Relaxed structures: Ba2Pd6GeAs

Films of Ba2Pd6GeAs with (11-20) faces were cut to different thicknesses. Each has the bulk's composition, and bare surfaces. Indices refer to the conventional cell of the ordered crystal (R-3m). The in-plane lattice was held at the bulk's, and all atoms relaxed.

The (11-20) surface of Ba2Pd6GeAs (R-3m), 6.7 Å film, relaxed in r2SCAN:
20
Lattice="9.5483 -0.0049 0 -0.1061 6.7894 0 0 0 19.0556" pbc="T T F"
Pd 5.098 1.323 6.721
Pd 4.344 5.461 6.721
As -0.053 3.395 7.63
Ba 2.152 0.548 7.799
Ba 7.29 6.237 7.799
Pd 7.099 2.79 8.026
Ge 4.721 3.392 8.008
Pd 2.343 3.994 8.026
Pd 5.112 1.377 9.395
Pd 4.33 5.408 9.395
Pd 9.157 2.01 9.661
Pd 0.285 4.774 9.661
Ge 0 0 11.048
Pd 7.17 0.597 11.029
Pd 2.272 6.187 11.029
Ba 2.569 2.845 11.257
Ba 6.873 3.94 11.257
As 4.774 -0.002 11.425
Pd 9.172 2.064 12.334
Pd 0.271 4.72 12.334

The (11-20) surface of Ba2Pd6GeAs (R-3m), 6.7 Å film, relaxed in PBEsol:
20
Lattice="9.4615 0.0005 0 -0.1013 6.7251 0 0 0 19.0556" pbc="T T F"
Pd 5.077 1.292 6.744
Pd 4.283 5.433 6.744
As -0.051 3.363 7.636
Ba 2.139 0.541 7.833
Ba 7.221 6.185 7.833
Ge 4.68 3.363 7.983
Pd 7.046 2.756 8.063
Pd 2.314 3.969 8.063
Pd 5.043 1.366 9.395
Pd 4.317 5.36 9.395
Pd 9.099 1.998 9.661
Pd 0.262 4.728 9.661
Pd 7.096 0.607 10.993
Pd 2.264 6.119 10.993
Ge 0 0 11.073
Ba 2.541 2.822 11.223
Ba 6.819 3.904 11.223
As 4.731 0 11.419
Pd 9.064 2.071 12.312
Pd 0.296 4.655 12.312

The (11-20) surface of Ba2Pd6GeAs (R-3m), 10.0 Å film, relaxed in r2SCAN:
30
Lattice="9.5483 -0.0049 0 -0.1061 6.7894 0 0 0 22.3828" pbc="T T F"
Pd 5.114 1.322 6.58
Pd 4.328 5.463 6.58
Ba 2.154 0.57 7.795
As -0.053 3.395 7.796
Ba 7.289 6.214 7.795
Pd 7.121 2.788 7.936
Ge 4.721 3.392 7.852
Pd 2.321 3.996 7.936
Pd 5.186 1.367 9.234
Pd 4.256 5.418 9.234
Pd 9.09 1.982 9.793
Pd 0.352 4.802 9.793
Ge 0 0 11.191
As 4.774 -0.002 11.191
Pd 7.162 0.587 11.191
Ba 2.643 2.948 11.191
Ba 6.8 3.837 11.191
Pd 2.28 6.197 11.191
Pd 9.09 1.982 12.59
Pd 0.352 4.802 12.59
Pd 5.186 1.367 13.148
Pd 4.256 5.418 13.148
Pd 7.121 2.788 14.446
Pd 2.321 3.996 14.446
Ge 4.721 3.392 14.531
Ba 2.154 0.57 14.588
As -0.053 3.395 14.586
Ba 7.289 6.214 14.588
Pd 5.114 1.322 15.803
Pd 4.328 5.463 15.803

The (11-20) surface of Ba2Pd6GeAs (R-3m), 10.0 Å film, relaxed in PBEsol:
30
Lattice="9.4615 0.0005 0 -0.1013 6.7251 0 0 0 22.3828" pbc="T T F"
Pd 5.09 1.291 6.624
Pd 4.27 5.434 6.624
As -0.051 3.363 7.807
Ba 2.142 0.566 7.853
Ge 4.68 3.363 7.857
Ba 7.218 6.16 7.853
Pd 7.068 2.759 7.97
Pd 2.293 3.967 7.97
Pd 5.144 1.357 9.256
Pd 4.216 5.368 9.256
Pd 9.014 1.986 9.806
Pd 0.346 4.74 9.806
Ge 0 0 11.191
As 4.731 0 11.191
Pd 7.092 0.607 11.191
Ba 2.626 2.921 11.191
Ba 6.734 3.805 11.191
Pd 2.268 6.118 11.191
Pd 9.014 1.986 12.576
Pd 0.346 4.74 12.576
Pd 5.144 1.357 13.127
Pd 4.216 5.368 13.127
Pd 7.068 2.759 14.413
Pd 2.293 3.967 14.413
Ba 2.142 0.566 14.529
Ge 4.68 3.363 14.526
Ba 7.218 6.16 14.529
As -0.051 3.363 14.576
Pd 5.09 1.291 15.759
Pd 4.27 5.434 15.759

The (11-20) surface of Ba2Pd6GeAs (R-3m), 13.3 Å film, relaxed in r2SCAN:
40
Lattice="9.5483 -0.0049 0 -0.1061 6.7894 0 0 0 25.7099" pbc="T T F"
Pd 5.106 1.323 6.612
Pd 4.336 5.462 6.612
As -0.053 3.395 7.714
Ba 2.151 0.567 7.77
Ba 7.291 6.217 7.77
Pd 7.114 2.794 7.946
Ge 4.721 3.392 7.893
Pd 2.328 3.99 7.946
Pd 5.174 1.362 9.272
Pd 4.268 5.423 9.272
Pd 9.11 1.994 9.727
Pd 0.332 4.79 9.727
Ge 0 0 11.097
Pd 7.157 0.593 11.142
Pd 2.285 6.192 11.142
Ba 2.664 2.937 11.194
Ba 6.778 3.848 11.194
As 4.774 -0.002 11.26
Pd 9.075 2.001 12.489
Pd 0.367 4.783 12.489
Pd 5.195 1.386 13.221
Pd 4.248 5.398 13.221
As -0.053 3.395 14.45
Ba 2.057 0.456 14.516
Ba 7.385 6.329 14.516
Pd 7.112 2.795 14.568
Ge 4.721 3.392 14.613
Pd 2.33 3.99 14.568
Pd 5.159 1.393 15.983
Pd 4.283 5.391 15.983
Pd 9.096 2.025 16.438
Pd 0.347 4.759 16.438
Ge 0 0 17.817
Pd 7.155 0.593 17.763
Pd 2.287 6.191 17.763
Ba 2.57 2.825 17.94
Ba 6.873 3.959 17.94
As 4.774 -0.002 17.996
Pd 9.164 2.065 19.098
Pd 0.279 4.72 19.098

The (11-20) surface of Ba2Pd6GeAs (R-3m), 13.3 Å film, relaxed in PBEsol:
40
Lattice="9.4615 0.0005 0 -0.1013 6.7251 0 0 0 25.7099" pbc="T T F"
Pd 5.081 1.292 6.666
Pd 4.279 5.433 6.666
As -0.051 3.363 7.746
Ba 2.139 0.564 7.845
Ba 7.221 6.162 7.845
Ge 4.68 3.363 7.908
Pd 7.062 2.762 7.99
Pd 2.299 3.963 7.99
Pd 5.132 1.354 9.303
Pd 4.229 5.371 9.303
Pd 9.032 1.993 9.759
Pd 0.328 4.733 9.759
Ge 0 0 11.122
Pd 7.085 0.607 11.16
Ba 2.646 2.907 11.21
Ba 6.715 3.818 11.21
Pd 2.275 6.118 11.16
As 4.731 0 11.266
Pd 8.982 2.002 12.496
Pd 0.378 4.724 12.496
Pd 5.159 1.362 13.214
Pd 4.201 5.364 13.214
As -0.051 3.363 14.444
Ba 2.034 0.456 14.5
Pd 7.056 2.756 14.55
Pd 2.304 3.97 14.55
Ba 7.326 6.27 14.5
Ge 4.68 3.363 14.588
Pd 5.11 1.37 15.951
Pd 4.25 5.355 15.951
Pd 9.01 2.009 16.407
Pd 0.35 4.717 16.407
Pd 7.08 0.601 17.72
Pd 2.28 6.125 17.72
Ge 0 0 17.802
Ba 2.541 2.799 17.865
Ba 6.819 3.927 17.865
As 4.731 0 17.963
Pd 9.061 2.071 19.044
Pd 0.299 4.655 19.044
